Relaxed structures: Cd4SSeTe2

In Cd4SSeTe2, every Cd atom was replaced by Mg, Zn or Hg. Each began in the structure of Cd4SSeTe2, and the atoms and the lattice relaxed within its symmetry.

Zn4SSeTe2 (Cm), relaxed in PBEsol (VASP):
{"group": "Cm", "cell": {"a": 13.582, "b": 4.095, "c": 7.095, "beta": 100.04}, "sites": [["S", "2a", 0.3113, 0.5, 0.9369], ["Se", "2a", 0.3119, 0, 0.438], ["Te", "2a", 0.063, 0.5, 0.1836], ["Te", "2a", 0.0651, 0, 0.6922], ["Zn", "2a", 0.2597, 0.5, 0.2429], ["Zn", "2a", 0.2609, 0, 0.7643], ["Zn", "2a", 0.4844, 0.5, 0.9953], ["Zn", "2a", 0.4937, 0, 0.4968]]}

Hg4SSeTe2 (Cm), held on the lattice of Cd4SSeTe2, relaxed in PBEsol (VASP):
{"group": "Cm", "cell": {"a": 14.629, "b": 4.401, "c": 7.623, "beta": 100.04}, "sites": [["Hg", "2a", 0.0048, 0.5, 0.5037], ["Hg", "2a", 0.0156, 0, 0.0029], ["Hg", "2a", 0.2407, 0, 0.7555], ["Hg", "2a", 0.241, 0.5, 0.2388], ["S", "2a", 0.1899, 0, 0.0644], ["Se", "2a", 0.1878, 0.5, 0.5615], ["Te", "2a", 0.4347, 0.5, 0.3065], ["Te", "2a", 0.4355, 0, 0.8168]]}
